Hexagonal TiAu2Ga from first principles

TiAu2Ga was modelled from TiPt2Ga (P63/mmc) by replacing Pt by Au.

Method
r2SCAN: meta-GGA DFT, gave the structure
HSE06: hybrid DFT, relaxed for itself
PBEsol: plane-wave DFT, relaxed for itself
SevenNet-l3i5: machine-learned potential, relaxed for itself

Computing times, on virtual CPUs of a shared AMD EPYC server
Method | k-points | One run
r2SCAN | 11×11×5 | 63 s on 1 CPU
PBEsol | 11×11×5 | 39 s on 1 CPU
r2SCAN+SOC | 11×11×5 | 97 s on 2 CPUs
HSE06 | 9×9×4 | 92 s on 8 CPUs
SevenNet-l3i5 | n/a | under 1 s on 1 CPU
One run is the wall time to compute the 8-atom cell from scratch, at fixed geometry with those k-points, plus any analysis of its bands, orbitals and charges, which differs between methods.

A machine-learned potential finds that this structure, once disturbed, distorts and gains at least 15 meV per atom. HSE06 tends to make a metal's bands too wide and its moments too large, so a GGA is often nearer to measurement. The density of states is a broadened average over interpolated bands, and can be 20% or more from the value at the Fermi level itself.

Properties
Property | r2SCAN | HSE06 | PBEsol | SevenNet-l3i5
Formation energy (eV/atom) | −0.294 | −0.262 | −0.318 | −0.338
Volume per atom (Å³) | 17.38 | 17.33 | 17.07 | 17.91
Bulk modulus (GPa) | n/a | n/a | 150 | 128
Density of states at E_F (states/eV per atom) | 0.71 | 0.47 | 0.69 | n/a
Shear modulus (GPa) | n/a | n/a | 43 | 20
Debye temperature from elasticity (K) | n/a | n/a | 242 | 167
Highest phonon at Γ (cm⁻¹) | n/a | n/a | 226 | 189

It has no band gap in r2SCAN, and the states at the Fermi level are mainly Ti d. It has none in HSE06 either.

Stability
At 0 K, PBEsol finds no imaginary vibration at the zone centre, though SevenNet-l3i5 finds a vibration that is very soft or unstable.

Structure
data_TiAu2Ga
_symmetry_space_group_name_H-M 'P63/mmc'
_symmetry_Int_Tables_number 194
_cell_length_a 4.362
_cell_length_b 4.362
_cell_length_c 8.436
_cell_angle_alpha 90
_cell_angle_beta 90
_cell_angle_gamma 120
loop_
_atom_site_label
_atom_site_fract_x
_atom_site_fract_y
_atom_site_fract_z
Ti1 0.3333 0.6667 0.25
Ga1 0 0 0
Au1 0.6667 0.3333 0.0909